Relaxed structures: Ag2CO3

In Ag2CO3, one C atom in 6 (site 3 of 3) was replaced by Ge or In. All runs used one cell of 36 atoms, in which the atoms and the lattice relaxed.

Ag2CO3 (P-6), relaxed in r2SCAN+D3(BJ):
{"group": "P-6", "cell": {"a": 9.123, "c": 3.159}, "sites": [["Ag", "3j", 0.3339, 0.0023, 0], ["Ag", "3k", 0.0312, 0.699, 0.5], ["C", "1a", 0, 0, 0], ["C", "1c", "1/3", "2/3", 0], ["C", "1f", "2/3", "1/3", 0.5], ["O", "3j", 0.1607, 0.1009, 0], ["O", "3j", 0.1724, 0.6061, 0], ["O", "3k", 0.5768, 0.1702, 0.5]]}

Ag2CO3 (P-6), relaxed in HSE06 (doubtful: it relaxed to a cell whose proportions differ from the given one's by over 8%):
{"group": "P-6", "cell": {"a": 9.015, "c": 3.531}, "sites": [["Ag", "3j", 0.3455, 0.0135, 0], ["Ag", "3k", 0.0307, 0.6985, 0.5], ["C", "1a", 0, 0, 0], ["C", "1c", "1/3", "2/3", 0], ["C", "1f", "2/3", "1/3", 0.5], ["O", "3j", 0.1607, 0.1093, 0], ["O", "3j", 0.1727, 0.6156, 0], ["O", "3k", 0.5708, 0.1696, 0.5]]}

Ge substituting for C (site 3 of 3) in Ag2CO3 (P-6), 1 in 6, relaxed in r2SCAN:
{"group": "P-6", "cell": {"a": 9.249, "c": 6.428}, "sites": [["Ag", "3j", 0.0235, 0.3291, 0], ["Ag", "3k", 0.054, 0.3385, 0.5], ["Ag", "6l", 0.0108, 0.6776, 0.242], ["C", "1e", "2/3", "1/3", 0], ["C", "2g", 0, 0, 0.25], ["C", "2h", "1/3", "2/3", 0.2387], ["Ge", "1f", "2/3", "1/3", 0.5], ["O", "3j", 0.5767, 0.4044, 0], ["O", "3k", 0.5468, 0.4249, 0.5], ["O", "6l", 0.1594, 0.0625, 0.2505], ["O", "6l", 0.1744, 0.5684, 0.2394]]}

Ge substituting for C (site 3 of 3) in Ag2CO3 (P-6), 1 in 6, relaxed in PBEsol:
{"group": "P-6", "cell": {"a": 9.239, "c": 6.274}, "sites": [["Ag", "3j", 0.0473, 0.7092, 0], ["Ag", "3k", 0.0222, 0.6921, 0.5], ["Ag", "6l", 0.0213, 0.3334, 0.2561], ["C", "1f", "2/3", "1/3", 0.5], ["C", "2g", 0, 0, 0.2502], ["C", "2h", "1/3", "2/3", 0.2608], ["Ge", "1e", "2/3", "1/3", 0], ["O", "3j", 0.5437, 0.1203, 0], ["O", "3k", 0.5784, 0.1713, 0.5], ["O", "6l", 0.1608, 0.0921, 0.2497], ["O", "6l", 0.173, 0.5989, 0.2603]]}

Ge substituting for C (site 3 of 3) in Ag2CO3 (P-6), 1 in 6, relaxed in r2SCAN+D3(BJ):
{"group": "P-6", "cell": {"a": 9.249, "c": 6.293}, "sites": [["Ag", "3j", 0.0241, 0.3297, 0], ["Ag", "3k", 0.0538, 0.3376, 0.5], ["Ag", "6l", 0.0107, 0.6778, 0.2425], ["C", "1e", "2/3", "1/3", 0], ["C", "2g", 0, 0, 0.2497], ["C", "2h", "1/3", "2/3", 0.2397], ["Ge", "1f", "2/3", "1/3", 0.5], ["O", "3j", 0.5773, 0.405, 0], ["O", "3k", 0.5488, 0.4267, 0.5], ["O", "6l", 0.1594, 0.0633, 0.2503], ["O", "6l", 0.1744, 0.5694, 0.2404]]}

Ge substituting for C (site 3 of 3) in Ag2CO3 (P-6), 1 in 6, relaxed in HSE06 (doubtful: it relaxed to a cell whose proportions differ from the given one's by over 8%):
{"group": "P-6", "cell": {"a": 9.171, "c": 6.953}, "sites": [["Ag", "3j", 0.0212, 0.3277, 0], ["Ag", "3k", 0.054, 0.3407, 0.5], ["Ag", "6l", 0.0022, 0.6685, 0.2416], ["C", "1e", "2/3", "1/3", 0], ["C", "2g", 0, 0, 0.2505], ["C", "2h", "1/3", "2/3", 0.2367], ["Ge", "1f", "2/3", "1/3", 0.5], ["O", "3j", 0.5736, 0.4014, 0], ["O", "3k", 0.5416, 0.4198, 0.5], ["O", "6l", 0.1593, 0.0567, 0.251], ["O", "6l", 0.1749, 0.5614, 0.2374]]}

In substituting for C (site 3 of 3) in Ag2CO3 (P-6), 1 in 6, spin-polarized, relaxed in r2SCAN:
{"group": "P-6", "cell": {"a": 9.285, "c": 6.466}, "sites": [["Ag", "3j", 0.0402, 0.6988, 0], ["Ag", "3k", 0.0208, 0.6958, 0.5], ["Ag", "6l", 0.0196, 0.3354, 0.2635], ["C", "1f", "2/3", "1/3", 0.5], ["C", "2g", 0, 0, 0.2492], ["C", "2h", "1/3", "2/3", 0.2735], ["In", "1e", "2/3", "1/3", 0], ["O", "3j", 0.5072, 0.0901, 0], ["O", "3k", 0.5807, 0.1727, 0.5], ["O", "6l", 0.1591, 0.0951, 0.249], ["O", "6l", 0.1756, 0.6075, 0.2731]]}

In substituting for C (site 3 of 3) in Ag2CO3 (P-6), 1 in 6, spin-polarized, relaxed in PBEsol:
{"group": "P-6", "cell": {"a": 9.273, "c": 6.314}, "sites": [["Ag", "3j", 0.0218, 0.3272, 0], ["Ag", "3k", 0.0379, 0.3419, 0.5], ["Ag", "6l", 0.028, 0.693, 0.2403], ["C", "1e", "2/3", "1/3", 0], ["C", "2g", 0, 0, 0.251], ["C", "2h", "1/3", "2/3", 0.2272], ["In", "1f", "2/3", "1/3", 0.5], ["O", "3j", 0.5829, 0.4112, 0], ["O", "3k", 0.5067, 0.418, 0.5], ["O", "6l", 0.1604, 0.07, 0.2513], ["O", "6l", 0.1741, 0.5743, 0.2276]]}

In substituting for C (site 3 of 3) in Ag2CO3 (P-6), 1 in 6, spin-polarized, relaxed in r2SCAN+D3(BJ):
{"group": "P-6", "cell": {"a": 9.289, "c": 6.327}, "sites": [["Ag", "3j", 0.0385, 0.6988, 0], ["Ag", "3k", 0.0205, 0.6946, 0.5], ["Ag", "6l", 0.0207, 0.3352, 0.2633], ["C", "1f", "2/3", "1/3", 0.5], ["C", "2g", 0, 0, 0.2493], ["C", "2h", "1/3", "2/3", 0.2714], ["In", "1e", "2/3", "1/3", 0], ["O", "3j", 0.5086, 0.0905, 0], ["O", "3k", 0.5807, 0.1728, 0.5], ["O", "6l", 0.159, 0.0941, 0.249], ["O", "6l", 0.1756, 0.6064, 0.271]]}

In substituting for C (site 3 of 3) in Ag2CO3 (P-6), 1 in 6, spin-polarized, relaxed in HSE06 (doubtful: it relaxed to a cell whose proportions differ from the given one's by over 8%):
{"group": "P-6", "cell": {"a": 9.175, "c": 7.061}, "sites": [["Ag", "3j", 0.0404, 0.6994, 0], ["Ag", "3k", 0.0119, 0.6929, 0.5], ["Ag", "6l", 0.0121, 0.3383, 0.2585], ["C", "1f", "2/3", "1/3", 0.5], ["C", "2g", 0, 0, 0.2496], ["C", "2h", "1/3", "2/3", 0.2793], ["In", "1e", "2/3", "1/3", 0], ["O", "3j", 0.5039, 0.0886, 0], ["O", "3k", 0.5737, 0.1722, 0.5], ["O", "6l", 0.1597, 0.1006, 0.2492], ["O", "6l", 0.1761, 0.617, 0.2786]]}
